Computed properties of Al2B4As3P3 (Cm)

This crystal was derived from AlB2As3 (P3m1; itself made from BAs by substitution) by replacing 50% of the As by P in an ordered pattern.

How was it computed?
The geometry is from HSE06 (our DFT code, 420 eV cutoff) under symmetry constraints. Values from r2SCAN (our DFT code) and the machine-learned potential PET-OMat-S follow a separate relaxation.

Computing times, on virtual CPUs of a shared AMD EPYC server
Method | k-points | One run
HSE06 (our DFT code) | 9×9×9 | 1.8 min on 16 CPUs
HSE06 (VASP) | 5×5×5 | not given
r2SCAN (our DFT code) | 9×9×9 | 2.8 min on 2 CPUs
MS-PBEl (VASP) | 9×9×9 | not given
HISS (our DFT code) | 5×5×5 | 2.1 min on 2 CPUs
PET-OMat-S | n/a | under 1 s on 1 CPU
One run is the wall time to compute the 12-atom cell from scratch, at fixed geometry with those k-points, plus any analysis of its bands, orbitals and charges, which differs between methods. Semilocal runs correct the energies, forces and stresses of HSE06 (VASP) for a coarse k-mesh, and a single run's time leaves them out.

The formation energy's elemental references include orthorhombic P.

What does the calculation predict?
Method | Band gap (eV) | Formation energy (eV/atom) | Volume per atom (Å³) | Bulk modulus (GPa)
HSE06 | 0.66 | −0.173 | 15.36 | n/a
r2SCAN | 0.38 | −0.176 | 15.49 | n/a
PET-OMat-S | n/a | −0.095 | 15.64 | 104

In HSE06 the gap is indirect; the valence edge is mainly As p and P p. LDA in the program VASP disagrees on the band gap, giving 0.00 eV. PBEsol in our DFT code disagrees on the band gap, giving 0.00 eV.

What is known of its stability?
At 0 K, PET-OMat-S finds no imaginary vibration in a supercell of 24 atoms. Its HSE06 energy of mixing from AlB2As3 and AlB2P3 in the P3m1 structure is +9 meV/atom.

Where are the atoms?
The crystal is monoclinic (Cm). Its primitive cell in extended XYZ format, in Å:
12
Lattice="-3.4789 0 0 0 6.0303 -0.0018 1.7394 -3.0124 -8.7862" pbc="T T T"
B -1.739 3.066 -2.086
B 0 -0.045 -1.985
B -1.739 -1.068 -8.161
B 0 2.074 -8.193
Al 0 4.096 -5.06
Al -1.739 0.932 -5.134
P 0 0 -0.022
P 0 4.051 -2.67
P -1.739 -1.041 -6.182
As -1.739 3.013 -0.019
As -1.739 0.982 -2.687
As 0 2.048 -6.135